Relaxed structures: Zr2AlN

The amount of Ge in Zr2AlN was varied, by putting it in place of one Al atom in cells of 32 and 16 atoms. In each cell the atoms and the lattice relaxed.

Ge substituting for Al in Zr2AlN (P63/mmc), 12.5% Ge, relaxed in PBE (VASP):
{"group": "P-6m2", "cell": {"a": 6.498, "c": 14.369}, "sites": [["Al", "1d", "1/3", "2/3", 0.5], ["Al", "3j", 0.0114, 0.5057, 0], ["Al", "3k", 0.3349, 0.1674, 0.5], ["Ge", "1a", 0, 0, 0], ["N", "2i", "2/3", "1/3", 0.2481], ["N", "6n", 0.1658, 0.3316, 0.2492], ["Zr", "2g", 0, 0, 0.338], ["Zr", "2h", "1/3", "2/3", 0.162], ["Zr", "6n", 0.3328, 0.1664, 0.1587], ["Zr", "6n", 0.5004, 0.0008, 0.3376]]}

Ge substituting for Al in Zr2AlN (P63/mmc), 25% Ge, relaxed in PBE (VASP):
16
Lattice="3.2546 0 0 -1.6273 2.8185 0 0 0 28.5654" pbc="T T T"
N 0 0 0.1
Zr 0 1.879 1.385
Ge 1.627 0.94 3.571
Zr 0 1.879 5.756
N 0 0 7.041
Zr 1.627 0.94 8.306
Al 0 1.879 10.639
Zr 1.627 0.94 12.972
N 0 0 14.246
Zr 0 1.879 15.522
Al 1.627 0.94 17.853
Zr 0 1.879 20.185
N 0 0 21.461
Zr 1.627 0.94 22.735
Al 0 1.879 25.068
Zr 1.627 0.94 27.4
